Relaxed structures: Cu4Hg2SnGeSe8

Shear strain was applied to Cu4Hg2SnGeSe8 between [010] and [100]. The strain is the decrease of the right angle between them, in hundredths of a radian. Indices refer to the conventional cell of the ordered crystal (Amm2). On the tetragonal axes of the simpler crystal in which Ge and Sn aren't told apart, [010] is of the type <110> and [100] is of the type <110>. Only the atoms relaxed in the strained cells.

Cu4Hg2SnGeSe8 (Amm2), relaxed in r2SCAN (VASP):
{"group": "Amm2", "cell": {"a": 8.252, "b": 8.251, "c": 11.273}, "sites": [["Cu", "8f", 0.2452, 0.2482, 0.2501], ["Ge", "2a", 0, 0, 0.4986], ["Hg", "2a", 0, 0, 0.0024], ["Hg", "2b", 0.5, 0, 0.4985], ["Se", "4c", 0.229, 0, 0.363], ["Se", "4c", 0.2572, 0, 0.8583], ["Se", "4d", 0, 0.2293, 0.6337], ["Se", "4e", 0.5, 0.2414, 0.1447], ["Sn", "2b", 0.5, 0, 0.0007]]}

Cu4Hg2SnGeSe8 (Amm2), +0.75% shear strain between [010] and [100], relaxed in r2SCAN (VASP) (doubtful: the differences between the cells may be largely numerical noise or rounding):
{"group": "C2", "cell": {"a": 8.252, "b": 11.273, "c": 8.253, "beta": 90.43}, "sites": [["Cu", "4c", 0.2475, 0.7508, 0.2452], ["Cu", "4c", 0.249, 0.7491, 0.7546], ["Ge", "2a", 0, 0.5013, 0], ["Hg", "2a", 0, 0.9976, 0], ["Hg", "2b", 0, 0.5015, 0.5], ["Se", "4c", 0.0001, 0.6369, 0.7711], ["Se", "4c", 0.001, 0.1417, 0.7428], ["Se", "4c", 0.2293, 0.3663, 0.0005], ["Se", "4c", 0.2415, 0.8554, 0.5003], ["Sn", "2b", 0, 0.9992, 0.5]]}

Cu4Hg2SnGeSe8 (Amm2), +0.75% shear strain between [010] and [100], relaxed in PBEsol (GPAW):
{"group": "C2", "cell": {"a": 8.199, "b": 11.224, "c": 8.204, "beta": 90.43}, "sites": [["Cu", "4c", 0.2479, 0.7497, 0.7547], ["Cu", "4c", 0.248, 0.7504, 0.2451], ["Ge", "2a", 0, 0.5014, 0], ["Hg", "2a", 0, 0.9979, 0], ["Hg", "2b", 0, 0.5012, 0.5], ["Se", "4c", 0.0002, 0.143, 0.7445], ["Se", "4c", 0.0003, 0.6381, 0.2314], ["Se", "4c", 0.2314, 0.3648, 0.0003], ["Se", "4c", 0.2435, 0.8541, 0.5001], ["Sn", "2b", 0, 0.9991, 0.5]]}

Cu4Hg2SnGeSe8 (Amm2), +1.5% shear strain between [010] and [100], relaxed in r2SCAN (VASP) (doubtful: the differences between the cells may be largely numerical noise or rounding):
{"group": "C2", "cell": {"a": 8.252, "b": 11.273, "c": 8.253, "beta": 90.86}, "sites": [["Cu", "4c", 0.2469, 0.7514, 0.2451], ["Cu", "4c", 0.2491, 0.7487, 0.7546], ["Ge", "2a", 0, 0.5012, 0], ["Hg", "2a", 0, 0.9977, 0], ["Hg", "2b", 0, 0.5013, 0.5], ["Se", "4c", 0.0002, 0.6368, 0.7711], ["Se", "4c", 0.0015, 0.1418, 0.7427], ["Se", "4c", 0.2294, 0.3663, 0.0009], ["Se", "4c", 0.2414, 0.8553, 0.5004], ["Sn", "2b", 0, 0.9993, 0.5]]}

Cu4Hg2SnGeSe8 (Amm2), +1.5% shear strain between [010] and [100], relaxed in PBEsol (GPAW):
{"group": "C2", "cell": {"a": 8.199, "b": 11.224, "c": 8.205, "beta": 90.86}, "sites": [["Cu", "4c", 0.2479, 0.7493, 0.7546], ["Cu", "4c", 0.2481, 0.7508, 0.2451], ["Ge", "2a", 0, 0.5013, 0], ["Hg", "2a", 0, 0.998, 0], ["Hg", "2b", 0, 0.5012, 0.5], ["Se", "4c", 0.0004, 0.1429, 0.7444], ["Se", "4c", 0.0005, 0.6381, 0.2314], ["Se", "4c", 0.2314, 0.3648, 0.0006], ["Se", "4c", 0.2435, 0.8542, 0.5003], ["Sn", "2b", 0, 0.9991, 0.5]]}

Cu4Hg2SnGeSe8 (Amm2), +2.25% shear strain between [010] and [100], relaxed in r2SCAN (VASP) (doubtful: the differences between the cells may be largely numerical noise or rounding):
{"group": "C2", "cell": {"a": 8.252, "b": 11.273, "c": 8.253, "beta": 91.29}, "sites": [["Cu", "4c", 0.2467, 0.7517, 0.245], ["Cu", "4c", 0.2492, 0.7485, 0.7545], ["Ge", "2a", 0, 0.5012, 0], ["Hg", "2a", 0, 0.9977, 0], ["Hg", "2b", 0, 0.5013, 0.5], ["Se", "4c", 0.0001, 0.6368, 0.7711], ["Se", "4c", 0.0017, 0.1418, 0.7428], ["Se", "4c", 0.2293, 0.3662, 0.0011], ["Se", "4c", 0.2414, 0.8553, 0.5005], ["Sn", "2b", 0, 0.9993, 0.5]]}

Cu4Hg2SnGeSe8 (Amm2), +2.25% shear strain between [010] and [100], relaxed in PBEsol (GPAW):
{"group": "C2", "cell": {"a": 8.2, "b": 11.224, "c": 8.205, "beta": 91.29}, "sites": [["Cu", "4c", 0.2479, 0.749, 0.7545], ["Cu", "4c", 0.2481, 0.7512, 0.245], ["Ge", "2a", 0, 0.5013, 0], ["Hg", "2a", 0, 0.998, 0], ["Hg", "2b", 0, 0.5013, 0.5], ["Se", "4c", 0.0005, 0.1429, 0.7444], ["Se", "4c", 0.0008, 0.6381, 0.2313], ["Se", "4c", 0.2314, 0.3648, 0.0009], ["Se", "4c", 0.2435, 0.8542, 0.5004], ["Sn", "2b", 0, 0.9991, 0.5]]}
